Relaxed structures: ZrGe2SiO8

The Si and Ge atoms of ZrGe2SiO8 were arranged in different patterns on the sites that they share. All patterns used one cell of 24 atoms with 6 of these sites, and the atoms and the lattice relaxed.

ZrGe2SiO8 (Cmmm), relaxed in LDA:
{"group": "Cmmm", "cell": {"a": 6.155, "b": 6.362, "c": 5.868}, "sites": [["Ge", "4l", 0, 0.5, 0.2627], ["O", "4i", 0, 0.3206, 0], ["O", "4j", 0, 0.296, 0.5], ["O", "8o", 0.1951, 0, 0.2813], ["Si", "2d", 0, 0, 0.5], ["Zr", "2a", 0, 0, 0]]}

ZrGe2SiO8 (Immm), relaxed in LDA:
{"group": "Immm", "cell": {"a": 6.207, "b": 6.368, "c": 11.672}, "sites": [["Ge", "4i", 0, 0, 0.1319], ["Ge", "4j", 0, 0.5, 0.2493], ["O", "4g", 0, 0.1807, 0], ["O", "4h", 0, 0.1737, 0.5], ["O", "8l", 0, 0.1921, 0.2573], ["O", "8m", 0.2036, 0.5, 0.3651], ["O", "8m", 0.2111, 0.5, 0.1336], ["Si", "4i", 0, 0, 0.3738], ["Zr", "2b", 0, 0.5, 0.5], ["Zr", "2d", 0, 0.5, 0]]}

ZrGe2SiO8 (Imm2), relaxed in LDA:
{"group": "Imm2", "cell": {"a": 6.179, "b": 6.353, "c": 11.727}, "sites": [["Ge", "2a", 0, 0, 0.9988], ["Ge", "2b", 0, 0.5, 0.375], ["Ge", "2b", 0, 0.5, 0.6177], ["Ge", "2b", 0, 0.5, 0.8809], ["O", "4c", 0.195, 0, 0.3894], ["O", "4c", 0.2019, 0, 0.8816], ["O", "4c", 0.2024, 0, 0.6067], ["O", "4c", 0.2038, 0, 0.1142], ["O", "4d", 0, 0.2961, 0.497], ["O", "4d", 0, 0.3079, 0.0042], ["O", "4d", 0, 0.3198, 0.7513], ["O", "4d", 0, 0.3232, 0.237], ["Si", "2a", 0, 0, 0.4987], ["Si", "2b", 0, 0.5, 0.1169], ["Zr", "2a", 0, 0, 0.2507], ["Zr", "2a", 0, 0, 0.7423]]}
